Relaxed structures: Cd7HgSe6Te2

In Cd7HgSe6Te2, one Se atom in 12 (site 4 of 4) was replaced by Cl, As or I. All runs used one cell of 32 atoms, in which the atoms and the lattice relaxed.

Cl substituting for Se (site 4 of 4) in Cd7HgSe6Te2 (Amm2), 1 in 12, relaxed in PBEsol:
{"group": "Imm2", "cell": {"a": 8.825, "b": 17.526, "c": 12.411}, "sites": [["Cd", "4c", 0.2336, 0.5, 0.2468], ["Cd", "4d", 0, 0.1184, 0.5067], ["Cd", "4d", 0, 0.1265, 0.0087], ["Cd", "4d", 0, 0.377, 0.5023], ["Cd", "4d", 0, 0.3799, 0.0078], ["Cd", "8e", 0.2483, 0.2464, 0.2353], ["Cl", "2a", 0, 0, 0.8732], ["Hg", "4c", 0.249, 0.5, 0.7604], ["Se", "2a", 0, 0, 0.3782], ["Se", "2b", 0, 0.5, 0.378], ["Se", "2b", 0, 0.5, 0.8806], ["Se", "8e", 0.2486, 0.1229, 0.6274], ["Se", "8e", 0.2492, 0.3809, 0.6209], ["Te", "4d", 0, 0.247, 0.3735], ["Te", "4d", 0, 0.2517, 0.8716]]}

As substituting for Se (site 4 of 4) in Cd7HgSe6Te2 (Amm2), 1 in 12, relaxed in PBEsol:
{"group": "Imm2", "cell": {"a": 8.756, "b": 17.406, "c": 12.411}, "sites": [["As", "2a", 0, 0, 0.127], ["Cd", "4c", 0.2431, 0, 0.2424], ["Cd", "4d", 0, 0.1137, 0.9944], ["Cd", "4d", 0, 0.1201, 0.4948], ["Cd", "4d", 0, 0.3794, 0.9963], ["Cd", "4d", 0, 0.3822, 0.4963], ["Cd", "8e", 0.249, 0.2484, 0.2632], ["Hg", "4c", 0.2499, 0, 0.746], ["Se", "2a", 0, 0, 0.624], ["Se", "2b", 0, 0.5, 0.1243], ["Se", "2b", 0, 0.5, 0.6281], ["Se", "8e", 0.2487, 0.3795, 0.8765], ["Se", "8e", 0.2489, 0.3773, 0.3748], ["Te", "4d", 0, 0.2474, 0.1238], ["Te", "4d", 0, 0.2505, 0.6254]]}

I substituting for Se (site 4 of 4) in Cd7HgSe6Te2 (Amm2), 1 in 12, relaxed in PBEsol:
{"group": "Imm2", "cell": {"a": 8.859, "b": 17.619, "c": 12.493}, "sites": [["Cd", "4c", 0.2212, 0.5, 0.7619], ["Cd", "4d", 0, 0.1183, 0.4944], ["Cd", "4d", 0, 0.1348, 0.9784], ["Cd", "4d", 0, 0.3768, 0.4981], ["Cd", "4d", 0, 0.3801, 0.9974], ["Cd", "8e", 0.2487, 0.249, 0.763], ["Hg", "4c", 0.2495, 0, 0.7401], ["I", "2a", 0, 0, 0.126], ["Se", "2a", 0, 0, 0.6217], ["Se", "2b", 0, 0.5, 0.1219], ["Se", "2b", 0, 0.5, 0.6222], ["Se", "8e", 0.2453, 0.3787, 0.375], ["Se", "8e", 0.2488, 0.3765, 0.8767], ["Te", "4d", 0, 0.2475, 0.6263], ["Te", "4d", 0, 0.2511, 0.128]]}
